Crystal record: Ni2As2S3Se3 (R3)

This crystal was derived from Mn2P2S3Se3 (R3; itself made from MnPSe3 by substitution) by replacing Mn by Ni, then replacing P by As.

Method
Structure relaxed by r2SCAN+rVV10 in the program VASP.

Computing times, on virtual CPUs of a shared Intel Xeon server
Method | k-points | One run
r2SCAN+rVV10 (VASP) | 6×6×6 | 6.2 min on 16 CPUs
One run is the wall time to compute the 10-atom cell from scratch, at fixed geometry with those k-points, plus any analysis of its bands, orbitals and charges, which differs between methods.

The properties listed below are for a state with no moment on Ni. The formation energy's elemental references include the S8 molecule. The density of states is a broadened average over interpolated bands, and can be 20% or more from the value at the Fermi level itself.

Properties
Method | Formation energy (eV/atom) | Volume per atom (Å³) | Density of states at E_F (states/eV per atom)
r2SCAN+rVV10 | −0.165 | 19.67 | 0.71

It has no band gap in r2SCAN+rVV10, and the states at the Fermi level are mainly Ni d and Se p.

Structure
data_Ni2As2S3Se3
_symmetry_space_group_name_H-M 'R3'
_symmetry_Int_Tables_number 146
_cell_length_a 6.084
_cell_length_b 6.084
_cell_length_c 18.415
_cell_angle_alpha 90
_cell_angle_beta 90
_cell_angle_gamma 120
loop_
_atom_site_label
_atom_site_fract_x
_atom_site_fract_y
_atom_site_fract_z
As1 0 0 0.406
As2 0 0 0.5435
S1 0.3297 0.0087 0.2489
Ni1 0 0 0.1775
Ni2 0 0 0.845
Se1 0.3343 0.2524 0.0937